Au6Cu5In (P2/m)

The starting structure is a calculated one from the Alexandria database (agm006090758).

We optimised the atoms and lattice with plane-wave r2SCAN in our DFT code, keeping the symmetry. We then ran the hybrid HSE06 (our DFT code) on the result. For comparison we relaxed it with PBEsol (our DFT code) and the machine-learned potential PET-OMat-S.

Computing times, on virtual CPUs of a shared AMD EPYC server
Method | k-points | One run
r2SCAN (our DFT code) | 8×6×5 | 1.9 min on 2 CPUs
r2SCAN (VASP) | 8×6×5 | not given
PBEsol (our DFT code) | 8×6×5 | 2.3 min on 1 CPU
r2SCAN+rVV10 (our DFT code) | 8×6×5 | 66 s on 2 CPUs
HSE06 (our DFT code) | 8×6×5 | 73 s on 12 CPUs
PET-OMat-S | n/a | under 1 s on 1 CPU
One run is the wall time to compute the 12-atom cell from scratch, at fixed geometry with those k-points, plus any analysis of its bands, orbitals and charges, which differs between methods.

HSE06 tends to make a metal's bands too wide and its moments too large, so a GGA is often nearer to measurement. The density of states is a broadened average over interpolated bands, and can be 20% or more from the value at the Fermi level itself.

data_Au6Cu5In
_symmetry_space_group_name_H-M 'P2/m'
_symmetry_Int_Tables_number 10
_cell_length_a 4.499
_cell_length_b 6.134
_cell_length_c 6.784
_cell_angle_alpha 90
_cell_angle_beta 100.31
_cell_angle_gamma 90
loop_
_atom_site_label
_atom_site_fract_x
_atom_site_fract_y
_atom_site_fract_z
Cu1 0 0 0
Cu2 0.3076 0 0.6757
Cu3 0.317 0.5 0.6704
In1 0 0.5 0
Au1 0.5 0.2357 0
Au2 0.1955 0.2436 0.3492

Property | Method and value
Formation energy (eV/atom) | r2SCAN gives −0.065, PBEsol gives −0.061, PET-OMat-S gives −0.067
Volume per atom (Å³) | r2SCAN gives 15.35, PBEsol gives 15.00, PET-OMat-S gives 15.75
Bulk modulus (GPa) | PET-OMat-S gives 126
Density of states within 0.4 eV of E_F (states/eV per atom) | r2SCAN gives 0.28, HSE06 gives 0.23, PBEsol gives 0.30
Highest phonon at Γ (cm⁻¹) | PBEsol gives 201, PET-OMat-S gives 185

It has no band gap in r2SCAN. It has none in HSE06 either.

At 0 K, PET-OMat-S finds no imaginary vibration in a supercell of 24 atoms.